Relaxed structures: BaFe2As2

A uniaxial stress strained BaFe2As2 along [001]. Positive strain is tensile. The atoms and the rest of the lattice relaxed, so that the only stress is the imposed one.

BaFe2As2 (I4/mmm), -1.6% uniaxial strain along [001], relaxed in PBEsol:
{"group": "I4/mmm", "cell": {"a": 3.92, "c": 12.156}, "sites": [["As", "4e", 0, 0, 0.347], ["Ba", "2a", 0, 0, 0], ["Fe", "4d", 0, 0.5, 0.25]]}

BaFe2As2 (I4/mmm), -0.8% uniaxial strain along [001], relaxed in PBEsol:
{"group": "I4/mmm", "cell": {"a": 3.91, "c": 12.255}, "sites": [["As", "4e", 0, 0, 0.3469], ["Ba", "2a", 0, 0, 0], ["Fe", "4d", 0, 0.5, 0.25]]}

BaFe2As2 (I4/mmm), +0.8% uniaxial strain along [001], relaxed in PBEsol:
{"group": "I4/mmm", "cell": {"a": 3.891, "c": 12.452}, "sites": [["As", "4e", 0, 0, 0.3467], ["Ba", "2a", 0, 0, 0], ["Fe", "4d", 0, 0.5, 0.25]]}

BaFe2As2 (I4/mmm), +1.6% uniaxial strain along [001], relaxed in PBEsol:
{"group": "I4/mmm", "cell": {"a": 3.881, "c": 12.551}, "sites": [["As", "4e", 0, 0, 0.3466], ["Ba", "2a", 0, 0, 0], ["Fe", "4d", 0, 0.5, 0.25]]}

BaFe2As2 (I4/mmm), +1.6% uniaxial strain along [001], other dimensions held, relaxed in PBEsol:
{"group": "I4/mmm", "cell": {"a": 3.901, "c": 12.551}, "sites": [["As", "4e", 0, 0, 0.346], ["Ba", "2a", 0, 0, 0], ["Fe", "4d", 0, 0.5, 0.25]]}
